Relaxed structures: MoSi2C3

In MoSi2C3, every Mo atom was replaced by Nb, Ta or W. Each began in the structure of MoSi2C3, and the atoms and the lattice relaxed within its symmetry.

TaSi2C3 (Imm2), relaxed in PBE (GPAW):
{"group": "Imm2", "cell": {"a": 3.158, "b": 9.752, "c": 4.576}, "sites": [["C", "2b", 0, 0.5, 0.0407], ["C", "4d", 0, 0.1815, 0.9848], ["Si", "4d", 0, 0.3311, 0.2527], ["Ta", "2a", 0, 0, 0.2342]]}

WSi2C3 (Imm2), relaxed in PBE (GPAW):
{"group": "Imm2", "cell": {"a": 3.058, "b": 9.635, "c": 4.645}, "sites": [["C", "2b", 0, 0.5, 0.9633], ["C", "4d", 0, 0.1802, 0.009], ["Si", "4d", 0, 0.3331, 0.7461], ["W", "2a", 0, 0, 0.7766]]}
